Computed properties of Sn2PbZrO6 (Fm-3m)

Sn2PbZrO6 was built from Sr2HfZrO6 (Fm-3m) by replacing Hf by Pb, then replacing Sr by Sn.

We optimised the atoms and lattice with plane-wave PBEsol in VASP, keeping the symmetry. We then ran the hybrid HSE06@PBE (GPAW) and r2SCAN (VASP) on the result. For comparison we relaxed it with the machine-learned potential MACE-MPA-0.

Computing times, on virtual CPUs of a shared server
Method | k-points | One run
PBEsol (VASP) | 5×5×5 | not given
r2SCAN (VASP) | 5×5×5 | not given
HSE06@PBE (GPAW) | 3×3×3 | 2.6 min on 4 CPUs
MACE-MPA-0 | n/a | under 1 s on 1 CPU
One run is the wall time to compute the 10-atom cell from scratch, at fixed geometry with those k-points, plus any analysis of its bands, orbitals and charges, which differs between methods.

A machine-learned potential finds that this structure, once disturbed, distorts and gains at least 168 meV per atom. Spin-orbit coupling is left out of the properties listed below, though the crystal holds Pb.

data_Sn2PbZrO6
_symmetry_space_group_name_H-M 'Fm-3m'
_symmetry_Int_Tables_number 225
_cell_length_a 8.337
_cell_length_b 8.337
_cell_length_c 8.337
_cell_angle_alpha 90
_cell_angle_beta 90
_cell_angle_gamma 90
loop_
_atom_site_label
_atom_site_fract_x
_atom_site_fract_y
_atom_site_fract_z
O1 0 0 0.2538
Sn1 0.25 0.25 0.25
Zr1 0 0 0.5
Pb1 0 0 0

Zr has 6 O at 2.05 Å; Pb has 6 O at 2.12 Å.

At 0 K, PBEsol finds it unstable, with imaginary vibration at the zone centre (down to 213i cm⁻¹).

Property | Method and value
Band gap (eV) | PBEsol gives 1.74, HSE06@PBE gives 2.86, r2SCAN gives 2.16
Formation energy (eV/atom) | PBEsol gives −1.599, MACE-MPA-0 gives −1.637
Volume per atom (Å³) | PBEsol gives 14.49, MACE-MPA-0 gives 15.00
Harmonic-mean electron mass (m_e) | r2SCAN gives 0.276
Harmonic-mean hole mass (m_e) | r2SCAN gives 0.50
Highest TO phonon at Γ (cm⁻¹) | PBEsol gives 800, MACE-MPA-0 gives 781

In PBEsol the gap is direct; the valence edge is mainly O p and Sn s.